Ga6Te2SSe3 (P321)

This crystal was built from Ga2TeSe (P-6m2; itself made from InSe by substitution) by replacing 33.3% of the Te by S in an ordered pattern.

How was it computed?
We optimised the atoms and lattice with plane-wave PBE+D3(BJ) in GPAW, keeping the symmetry. For comparison we relaxed it with the machine-learned potential PET-OMAD-S+D3(BJ).

Computing times, on virtual CPUs of a shared server
Method | k-points | One run
PBE+D3(BJ) (GPAW) | 4×4×1 | 3.1 min on 2 CPUs
PET-OMAD-S+D3(BJ) | n/a | under 1 s on 1 CPU
One run is the wall time to compute the 24-atom cell from scratch, at fixed geometry with those k-points, plus any analysis of its bands, orbitals and charges, which differs between methods.

Spin-orbit coupling is left out of the properties listed below, though the crystal holds Te. The formation energy's elemental references include the S8 molecule.

Where are the atoms?
The crystal is trigonal, P321 (No. 150), with a = 6.663 Å, c = 16.185 Å. Its sites are Ga 6g (0.0132, 0.6588, 0.4246), 2d (1/3, 2/3, 0.0747), 2d (2/3, 1/3, 0.0768), 2c (0, 0, 0.0758); Se 6g (0.0024, 0.3347, 0.1471); S 2d (1/3, 2/3, 0.3592); Te 2d (2/3, 1/3, 0.3372), 2c (0, 0, 0.3449).

What is known of its stability?
At 0 K, PET-OMAD-S+D3(BJ) finds no imaginary vibration at the zone centre. Its PBE+D3(BJ) energy of mixing from Ga2TeSe and Ga2SSe in the P-6m2 structure is −7 meV/atom.

What does the calculation predict?
Property | Method and value
Band gap (eV) | PBE+D3(BJ) gives 0.63
Formation energy (eV/atom) | PBE+D3(BJ) gives −0.497, PET-OMAD-S+D3(BJ) gives −0.451
Volume per atom (Å³) | PBE+D3(BJ) gives 25.93, PET-OMAD-S+D3(BJ) gives 24.22
Bulk modulus (GPa) | PET-OMAD-S+D3(BJ) gives 36
Harmonic-mean electron mass (m_e) | PBE+D3(BJ) gives 0.110

In PBE+D3(BJ) the gap is direct in this ordered cell; the valence edge is mainly Se p, Te p and Ga p.